Crystal record: GePtO4 (Cmmm)

This crystal was modelled from SnPtO4 (Cmmm) by replacing Sn by Ge.

We optimised the atoms and lattice with plane-wave r2SCAN in VASP, keeping the symmetry. We then ran the hybrid HSE06 (VASP) on the result. For comparison we relaxed it with PBEsol (Quantum ESPRESSO) and the machine-learned potential MACE-MPA-0.

Computing times, on virtual CPUs of a shared AMD EPYC server
Method | k-points | One run
r2SCAN (VASP) | 8×8×12 | not given
PBEsol (Quantum ESPRESSO) | 8×8×12 | 80 s on 8 CPUs
r2SCAN+rVV10 (VASP) | 8×8×12 | not given
mBEEF (VASP) | 8×8×12 | not given
HSE06 (VASP) | 8×8×12 | not given
MACE-MPA-0 | n/a | under 1 s on 1 CPU
One run is the wall time to compute the 6-atom cell from scratch, at fixed geometry with those k-points, plus any analysis of its bands, orbitals and charges, which differs between methods. HSE06 (VASP) takes its exact exchange from every second k-point along each axis.

Spin-orbit coupling is left out of the properties listed below, though the crystal holds Pt.

The crystal is orthorhombic, Cmmm (No. 65), with a = 6.339 Å, b = 6.350 Å, c = 3.037 Å. Its sites are O 4i (0, 0.315, 0), 4h (0.203, 0, 1/2); Ge 2c (0, 1/2, 1/2); Pt 2a (0, 0, 0). Ge has 6 O at 1.88 to 1.92 Å; Pt has 6 O at 1.99 to 2.00 Å.

Property | r2SCAN | HSE06 | PBEsol | MACE-MPA-0
Band gap (eV) | 0.00 | 1.22 | 0.00 | n/a
Formation energy (eV/atom) | −1.209 | n/a | −1.128 | −1.138
Volume per atom (Å³) | 10.19 | n/a | 10.16 | 10.67
Bulk modulus (GPa) | n/a | n/a | n/a | 177
Highest TO phonon at Γ (cm⁻¹) | n/a | n/a | 799 | 682

It has no band gap in r2SCAN.

At 0 K, PBEsol finds it unstable, with imaginary vibration at the zone centre (down to 88i cm⁻¹).